Computed properties of VHfSSe3 (P3m1)

This crystal was derived from VSnSSe3 (P3m1; itself made from SnSe2 by substitution) by replacing Sn by Hf.

How was it computed?
GPAW relaxed the cell in PBE+D3(BJ), with GPAW's PBE PAW data sets, plane waves to 550 eV, Gaussian smearing of 0.1 eV, D3(BJ) dispersion. That geometry also served for LDA (VASP).

Computing times, on virtual CPUs of a shared server
Method | k-points | One run
PBE+D3(BJ) (GPAW) | 12×12×3 | 2.3 min on 4 CPUs
LDA (VASP) | 12×12×3 | not given
One run is the wall time to compute the 6-atom cell from scratch, at fixed geometry with those k-points, plus any analysis of its bands, orbitals and charges, which differs between methods.

The density of states is a broadened average over interpolated bands, and can be 20% or more from the value at the Fermi level itself. The formation energy's elemental references include the S8 molecule. The spins were started parallel, and another order may lie lower.

Where are the atoms?
The crystal is trigonal (P3m1). Its primitive cell in extended XYZ format, in Å:
6
Lattice="3.5295 0 0 -1.7648 3.0566 0 0 0 11.7099" pbc="T T T"
S 0 2.038 4.289
V 0 0 0.019
Se 1.765 1.019 7.453
Se 0 2.038 10.246
Se 1.765 1.019 1.502
Hf 0 0 5.764

What does the calculation predict?
Property | PBE+D3(BJ) | LDA
Formation energy (eV/atom) | −1.056 | n/a
Spin moment per atom (μB) | 0.17 | 0.15
Volume per atom (Å³) | 21.06 | n/a
Density of states at E_F (states/eV per atom) | 0.31 | 0.40

It has no band gap in PBE+D3(BJ), and the states at the Fermi level are mainly V d.